Relaxed structures: LiAl

A uniaxial stress strained LiAl along [111]. Positive strain is tensile. The atoms and the rest of the lattice relaxed, so that the only stress is the imposed one.

LiAl (Fd-3m), relaxed in PW91 (VASP):
{"group": "Fd-3m", "origin": 2, "cell": {"a": 6.367}, "sites": [["Al", "8a", 0.125, 0.125, 0.125], ["Li", "8b", 0.125, 0.125, 0.625]]}

LiAl (Fd-3m), -3% uniaxial strain along [111], relaxed in PBEsol (our DFT code):
{"group": "R-3m", "cell": {"a": 4.482, "c": 10.618}, "sites": [["Al", "6c", 0, 0, 0.1254], ["Li", "6c", 0, 0, 0.3759]]}

LiAl (Fd-3m), -3% uniaxial strain along [111], relaxed in PW91 (VASP):
{"group": "R-3m", "cell": {"a": 4.515, "c": 10.697}, "sites": [["Al", "6c", 0, 0, 0.1253], ["Li", "6c", 0, 0, 0.3757]]}

LiAl (Fd-3m), -3% uniaxial strain along [111], relaxed in r2SCAN (our DFT code):
{"group": "R-3m", "cell": {"a": 4.494, "c": 10.657}, "sites": [["Al", "6c", 0, 0, 0.1251], ["Li", "6c", 0, 0, 0.3758]]}

LiAl (Fd-3m), -3% uniaxial strain along [111], relaxed in PBE+D4 (CP2K):
{"group": "R-3m", "cell": {"a": 4.459, "c": 10.569}, "sites": [["Al", "6c", 0, 0, 0.1254], ["Li", "6c", 0, 0, 0.3759]]}

LiAl (Fd-3m), -1.5% uniaxial strain along [111], relaxed in PBEsol (our DFT code):
{"group": "R-3m", "cell": {"a": 4.476, "c": 10.782}, "sites": [["Al", "6c", 0, 0, 0.1252], ["Li", "6c", 0, 0, 0.3754]]}

LiAl (Fd-3m), -1.5% uniaxial strain along [111], relaxed in PW91 (VASP):
{"group": "R-3m", "cell": {"a": 4.509, "c": 10.862}, "sites": [["Al", "6c", 0, 0, 0.1251], ["Li", "6c", 0, 0, 0.3753]]}

LiAl (Fd-3m), -1.5% uniaxial strain along [111], relaxed in r2SCAN (our DFT code):
{"group": "R-3m", "cell": {"a": 4.49, "c": 10.822}, "sites": [["Al", "6c", 0, 0, 0.125], ["Li", "6c", 0, 0, 0.3753]]}

LiAl (Fd-3m), -1.5% uniaxial strain along [111], relaxed in PBE+D4 (CP2K):
{"group": "R-3m", "cell": {"a": 4.454, "c": 10.732}, "sites": [["Al", "6c", 0, 0, 0.1252], ["Li", "6c", 0, 0, 0.3754]]}

LiAl (Fd-3m), +1.5% uniaxial strain along [111], relaxed in PBEsol (our DFT code):
{"group": "R-3m", "cell": {"a": 4.461, "c": 11.11}, "sites": [["Al", "6c", 0, 0, 0.3751], ["Li", "6c", 0, 0, 0.1253]]}

LiAl (Fd-3m), +1.5% uniaxial strain along [111], relaxed in PW91 (VASP):
{"group": "R-3m", "cell": {"a": 4.495, "c": 11.193}, "sites": [["Al", "6c", 0, 0, 0.375], ["Li", "6c", 0, 0, 0.1252]]}

LiAl (Fd-3m), +1.5% uniaxial strain along [111], relaxed in r2SCAN (our DFT code):
{"group": "R-3m", "cell": {"a": 4.48, "c": 11.151}, "sites": [["Al", "6c", 0, 0, 0.1251], ["Li", "6c", 0, 0, 0.3748]]}

LiAl (Fd-3m), +1.5% uniaxial strain along [111], relaxed in PBE+D4 (CP2K):
{"group": "R-3m", "cell": {"a": 4.442, "c": 11.059}, "sites": [["Al", "6c", 0, 0, 0.3751], ["Li", "6c", 0, 0, 0.1253]]}

LiAl (Fd-3m), +3% uniaxial strain along [111], relaxed in PBEsol (our DFT code):
{"group": "R-3m", "cell": {"a": 4.455, "c": 11.274}, "sites": [["Al", "6c", 0, 0, 0.375], ["Li", "6c", 0, 0, 0.1255]]}

LiAl (Fd-3m), +3% uniaxial strain along [111], relaxed in PW91 (VASP):
{"group": "R-3m", "cell": {"a": 4.489, "c": 11.358}, "sites": [["Al", "6c", 0, 0, 0.1252], ["Li", "6c", 0, 0, 0.3747]]}

LiAl (Fd-3m), +3% uniaxial strain along [111], relaxed in r2SCAN (our DFT code):
{"group": "R-3m", "cell": {"a": 4.476, "c": 11.316}, "sites": [["Al", "6c", 0, 0, 0.3746], ["Li", "6c", 0, 0, 0.1253]]}

LiAl (Fd-3m), +3% uniaxial strain along [111], relaxed in PBE+D4 (CP2K):
{"group": "R-3m", "cell": {"a": 4.437, "c": 11.223}, "sites": [["Al", "6c", 0, 0, 0.125], ["Li", "6c", 0, 0, 0.3745]]}

LiAl (Fd-3m), +3% uniaxial strain along [111], other dimensions held, relaxed in PBEsol (our DFT code):
{"group": "R-3m", "cell": {"a": 4.469, "c": 11.274}, "sites": [["Al", "6c", 0, 0, 0.125], ["Li", "6c", 0, 0, 0.3745]]}

LiAl (Fd-3m), +3% uniaxial strain along [111], other dimensions held, relaxed in PW91 (VASP):
{"group": "R-3m", "cell": {"a": 4.502, "c": 11.358}, "sites": [["Al", "6c", 0, 0, 0.1252], ["Li", "6c", 0, 0, 0.3747]]}

LiAl (Fd-3m), +3% uniaxial strain along [111], other dimensions held, relaxed in r2SCAN (our DFT code):
{"group": "R-3m", "cell": {"a": 4.485, "c": 11.316}, "sites": [["Al", "6c", 0, 0, 0.1254], ["Li", "6c", 0, 0, 0.3747]]}

LiAl (Fd-3m), +3% uniaxial strain along [111], other dimensions held, relaxed in PBE+D4 (CP2K):
{"group": "R-3m", "cell": {"a": 4.448, "c": 11.223}, "sites": [["Al", "6c", 0, 0, 0.125], ["Li", "6c", 0, 0, 0.3745]]}
